BaAgNiAl5 (C2/c)

This crystal was derived from BaPtNiAl5 (Imm2) by replacing Pt by Ag, then rearranging the Ni and Ag atoms into a pattern of space group C2/c.

Method
Structure relaxed by r2SCAN in the program VASP. Relaxed separately: the machine-learned potential MACE-MPA-0.

Computing times, on virtual CPUs of a shared Intel Xeon server
Method | k-points | One run
r2SCAN (VASP) | 6×6×5 | not given
r2SCAN (GPAW) | 6×6×5 | 17 min on 8 CPUs
MACE-MPA-0 | n/a | under 1 s on 1 CPU
PBEsol+DMFT (w2dynamics) | 6×6×4 | not given
One run is the wall time to compute the 16-atom cell from scratch, at fixed geometry with those k-points, plus any analysis of its bands, orbitals and charges, which differs between methods. DMFT's k-points and times are for primitive cells, which can have fewer atoms, and one run covers its bands and all the iterations of its loop.

The properties listed below are for a state with no moment on Ni. The density of states is a broadened average over interpolated bands, and can be 20% or more from the value at the Fermi level itself. The k-mesh alone can make changes of about 3% in the density of states, so its trend here is hardly resolved.

Structure
data_BaAgNiAl5
_symmetry_space_group_name_H-M 'C2/c'
_symmetry_Int_Tables_number 15
_cell_length_a 8.447
_cell_length_b 10.207
_cell_length_c 8.357
_cell_angle_alpha 90
_cell_angle_beta 120.29
_cell_angle_gamma 90
loop_
_atom_site_label
_atom_site_fract_x
_atom_site_fract_y
_atom_site_fract_z
Al1 0 0.4958 0.25
Al2 0.1746 0.3478 0.1007
Al3 0.3045 0.1628 0.4117
Ni1 0 0.2721 0.25
Ag1 0 0.7388 0.25
Ba1 0 0 0

Properties
Property | Method and value
Formation energy (eV/atom) | r2SCAN gives −0.342, MACE-MPA-0 gives −0.311
Volume per atom (Å³) | r2SCAN gives 19.44, MACE-MPA-0 gives 19.65
Bulk modulus (GPa) | MACE-MPA-0 gives 70
Density of states within 0.4 eV of E_F (states/eV per atom) | r2SCAN gives 0.30

It has no band gap in r2SCAN. Dynamical mean-field theory (PBEsol+DMFT in w2dynamics; U = 8.5 eV and J = 0.93 eV on Ni d) describes the paramagnet at 600 K. Such results depend on U and J. The paramagnet is a Fermi liquid. It has a mass enhancement of 1.0 and no large unscreened d moment.

Stability
At 0 K, MACE-MPA-0 finds no imaginary vibration in a supercell of 64 atoms.